Ba2TiNbTe6 (P-3m1)

Ba2TiNbTe6 was built from Ba2TiNbS6 (P-3m1; itself made from BaTiS3 by substitution) by replacing S by Te.

The geometry is from PBEsol (VASP, 520 eV cutoff) under symmetry constraints. Values from the machine-learned potential SevenNet-0 follow a separate relaxation.

Computing times, on virtual CPUs of a shared server
Method | k-points | One run
PBEsol (VASP) | 5×5×6 | 3.8 min on 2 CPUs
SevenNet-0 | n/a | under 1 s on 1 CPU
One run is the wall time to compute the 10-atom cell from scratch, at fixed geometry with those k-points, plus any analysis of its bands, orbitals and charges, which differs between methods.

A machine-learned potential finds that this structure, once disturbed, distorts and gains at least 11 meV per atom. The density of states is a broadened average over interpolated bands, and can be 20% or more from the value at the Fermi level itself.

Trigonal, P-3m1 (No. 164), with a = 7.585 Å, c = 6.179 Å
Te 6i (0.1759, 0.3517, 0.246)
Ti 1a (0, 0, 0)
Nb 1b (0, 0, 1/2)
Ba 2d (2/3, 1/3, 0.255)

At 0 K, SevenNet-0 finds a vibration that is very soft or unstable.

Property | PBEsol | SevenNet-0
Formation energy (eV/atom) | −0.967 | −1.054
Volume per atom (Å³) | 30.79 | 32.23
Bulk modulus (GPa) | n/a | 30
Density of states at E_F (states/eV per atom) | 0.46 | n/a

It has no band gap in PBEsol, and the states at the Fermi level are mainly Te p and Nb d. With 7×7×7 k-points in place of 5×5×6, PBEsol gives a density of states at E_F of 0.41 states/eV per atom.